Relaxed structures: Fe2CoNi

In Fe2CoNi, every Fe atom was replaced by Ru or Pd. Each began in the structure of Fe2CoNi, and the atoms and the lattice relaxed within its symmetry.

Fe2CoNi (P3m1), relaxed in PBEsol (Quantum ESPRESSO):
{"group": "P3m1", "cell": {"a": 2.43, "c": 7.784}, "sites": [["Co", "1a", 0, 0, 0.8825], ["Fe", "1a", 0, 0, 0.3667], ["Fe", "1c", "2/3", "1/3", 0.128], ["Ni", "1c", "2/3", "1/3", 0.6228]]}

Ru2CoNi (P3m1), spin-polarized, relaxed in PBEsol (Quantum ESPRESSO):
{"group": "P3m1", "cell": {"a": 2.625, "c": 8.093}, "sites": [["Co", "1a", 0, 0, 0.8695], ["Ni", "1c", "2/3", "1/3", 0.6332], ["Ru", "1a", 0, 0, 0.3781], ["Ru", "1c", "2/3", "1/3", 0.1192]]}

Pd2CoNi (P3m1), held on the lattice of Fe2CoNi, spin-polarized, relaxed in PBEsol (Quantum ESPRESSO):
{"group": "P3m1", "cell": {"a": 2.43, "c": 7.783}, "sites": [["Co", "1a", 0, 0, 0.8607], ["Ni", "1c", "2/3", "1/3", 0.6401], ["Pd", "1a", 0, 0, 0.389], ["Pd", "1c", "2/3", "1/3", 0.1102]]}
